Computed properties of In3GaTe10 (Cm)

In3GaTe10 was built from In2Te5 (Cc) by replacing 25% of the In by Ga in an ordered pattern.

Structure relaxed by r2SCAN+D3(BJ) in our DFT code. Also run on that structure: the hybrid HSE06+D3(BJ) (VASP). Relaxed separately: rVV10 (our DFT code).

Computing times, on virtual CPUs of a shared AMD EPYC server
Method | k-points | One run
r2SCAN+D3(BJ) (our DFT code) | 6×6×2 | 1.7 min on 2 CPUs
rVV10 (our DFT code) | 6×6×2 | 94 s on 2 CPUs
SCAN (VASP) | 6×6×2 | not given
mTASK (VASP) | 6×6×2 | not given
revPBE0 (VASP) | 3×3×1 | not given
HSE06+D3(BJ) (VASP) | 3×3×1 | not given
One run is the wall time to compute the 14-atom cell from scratch, at fixed geometry with those k-points, plus any analysis of its bands, orbitals and charges, which differs between methods.

Spin-orbit coupling is left out of the properties listed below, though the crystal holds Te.

Property | Method and value
Band gap (eV) | r2SCAN+D3(BJ) gives 0.98, HSE06+D3(BJ) gives 1.25, rVV10 gives 0.60
Formation energy (eV/atom) | r2SCAN+D3(BJ) gives −0.300, rVV10 gives −0.191
Volume per atom (Å³) | r2SCAN+D3(BJ) gives 34.47, rVV10 gives 35.31
Bulk modulus (GPa) | rVV10 gives 21

In r2SCAN+D3(BJ) the gap is indirect; the valence edge is mainly Te p; the conduction edge is mainly Te p. revPBE0 typically makes a semiconductor's gap 0.6 eV too wide. The hybrid revPBE0 in the program VASP disagrees on the band gap, giving 1.95 eV.

At 0 K, r2SCAN+D3(BJ) finds no imaginary vibration at the zone centre. Its r2SCAN+D3(BJ) energy of mixing from In2Te5 and Ga2Te5 in the Cc structure is +3 meV/atom.

The crystal is monoclinic (Cm). Its primitive cell in fractional coordinates:
a, b, c = 4.279, 8.557, 13.613 Å; α, β, γ = 90.69°, 90°, 75.52°
Ga 0.9986 0.0017 0.9974
In 0.0012 0.9965 0.5033
In 0.6153 0.7683 0.837
In 0.3833 0.2323 0.3358
Te 0.99 0.0189 0.2924
Te 0.0081 0.9828 0.7992
Te 0.6925 0.614 0.4145
Te 0.3097 0.3795 0.9162
Te 0.1571 0.6848 0.5683
Te 0.852 0.2949 0.0639
Te 0.2294 0.5401 0.263
Te 0.7704 0.458 0.7659
Te 0.3948 0.2093 0.5474
Te 0.59 0.819 0.0463